Relaxed structures: CoNiSi4

Biaxial strain was applied to CoNiSi4 in the (10-10) plane. Positive strain is tensile. Indices refer to the conventional cell of the ordered crystal (R-3m). On the cubic axes of the simpler crystal in which Co and Ni aren't told apart, (10-10) is of the type {211}. The atoms and the rest of the lattice relaxed, so that the only stress is the imposed one.

CoNiSi4 (R-3m), -1% biaxial strain in the (10-10) plane, relaxed in PBEsol (VASP):
{"group": "C2/m", "cell": {"a": 6.587, "b": 3.733, "c": 6.497, "beta": 110.13}, "sites": [["Co", "2a", 0, 0, 0], ["Ni", "2d", 0, 0.5, 0.5], ["Si", "4i", 0.1248, 0, 0.3706], ["Si", "4i", 0.1283, 0.5, 0.8818]]}

CoNiSi4 (R-3m), -0.5% biaxial strain in the (10-10) plane, relaxed in PBEsol (VASP):
{"group": "C2/m", "cell": {"a": 6.559, "b": 3.752, "c": 6.517, "beta": 109.8}, "sites": [["Co", "2a", 0, 0, 0], ["Ni", "2d", 0, 0.5, 0.5], ["Si", "4i", 0.124, 0, 0.37], ["Si", "4i", 0.1276, 0.5, 0.8813]]}

CoNiSi4 (R-3m), +0.5% biaxial strain in the (10-10) plane, relaxed in PBEsol (VASP):
{"group": "C2/m", "cell": {"a": 6.504, "b": 3.79, "c": 6.554, "beta": 109.1}, "sites": [["Co", "2a", 0, 0, 0], ["Ni", "2d", 0, 0.5, 0.5], ["Si", "4i", 0.1223, 0, 0.3687], ["Si", "4i", 0.1263, 0.5, 0.8802]]}

CoNiSi4 (R-3m), +1% biaxial strain in the (10-10) plane, relaxed in PBEsol (VASP):
{"group": "C2/m", "cell": {"a": 6.476, "b": 3.809, "c": 6.573, "beta": 108.77}, "sites": [["Co", "2a", 0, 0, 0], ["Ni", "2d", 0, 0.5, 0.5], ["Si", "4i", 0.1214, 0, 0.368], ["Si", "4i", 0.1255, 0.5, 0.8796]]}

CoNiSi4 (R-3m), +1% biaxial strain in the (10-10) plane, other dimensions held, relaxed in PBEsol (VASP):
{"group": "C2/m", "cell": {"a": 6.532, "b": 3.809, "c": 6.594, "beta": 109.28}, "sites": [["Co", "2a", 0, 0, 0], ["Ni", "2d", 0, 0.5, 0.5], ["Si", "4i", 0.122, 0, 0.3685], ["Si", "4i", 0.126, 0.5, 0.8803]]}
